Crystal record: LaPd2Au (Pmma)

The starting structure is a calculated one from the Alexandria database (agm005601755).

Structure relaxed by r2SCAN in our DFT code. Relaxed separately: PBEsol (our DFT code) and the machine-learned potential MACE-MPA-0.

Computing times, on virtual CPUs of a shared AMD EPYC server
Method | k-points | One run
r2SCAN (our DFT code) | 7×8×5 | 80 s on 1 CPU
r2SCAN (VASP) | 7×8×5 | not given
PBEsol (our DFT code) | 7×8×5 | 45 s on 1 CPU
r2SCAN+SOC (our DFT code) | 7×8×5 | 96 s on 2 CPUs
HSE06 (our DFT code) | 7×8×5 | 69 s on 8 CPUs
HISS (our DFT code) | 7×8×5 | 77 s on 8 CPUs
MACE-MPA-0 | n/a | under 1 s on 1 CPU
One run is the wall time to compute the 8-atom cell from scratch, at fixed geometry with those k-points, plus any analysis of its bands, orbitals and charges, which differs between methods.

The density of states is a broadened average over interpolated bands, and can be 20% or more from the value at the Fermi level itself.

The crystal is orthorhombic (Pmma). Its primitive cell in POSCAR format:
LaPd2Au
1.0
5.404 0 0
0 4.3742 0
0 0 6.9655
Pd La Au
4 2 2
Direct
0.5 0.5 0
0 0.5 0
0.75 0 0.8658
0.25 0 0.1342
0.75 0 0.2914
0.25 0 0.7086
0.75 0.5 0.6244
0.25 0.5 0.3756

Formation energy (eV/atom): r2SCAN gives −0.801, PBEsol gives −0.728, MACE-MPA-0 gives −0.764
Volume per atom (Å³): r2SCAN gives 20.58, PBEsol gives 19.90, MACE-MPA-0 gives 21.06
Bulk modulus (GPa): PBEsol gives 112, MACE-MPA-0 gives 92
Density of states at E_F (states/eV per atom): r2SCAN gives 0.28, PBEsol gives 0.31
Shear modulus (GPa): PBEsol gives 34, MACE-MPA-0 gives 32
Debye temperature from elasticity (K): PBEsol gives 212, MACE-MPA-0 gives 209
Highest phonon at Γ (cm⁻¹): PBEsol gives 235, MACE-MPA-0 gives 197

It has no band gap in r2SCAN. It has none in HSE06 or HISS either.

At 0 K, PBEsol finds no imaginary vibration at the zone centre.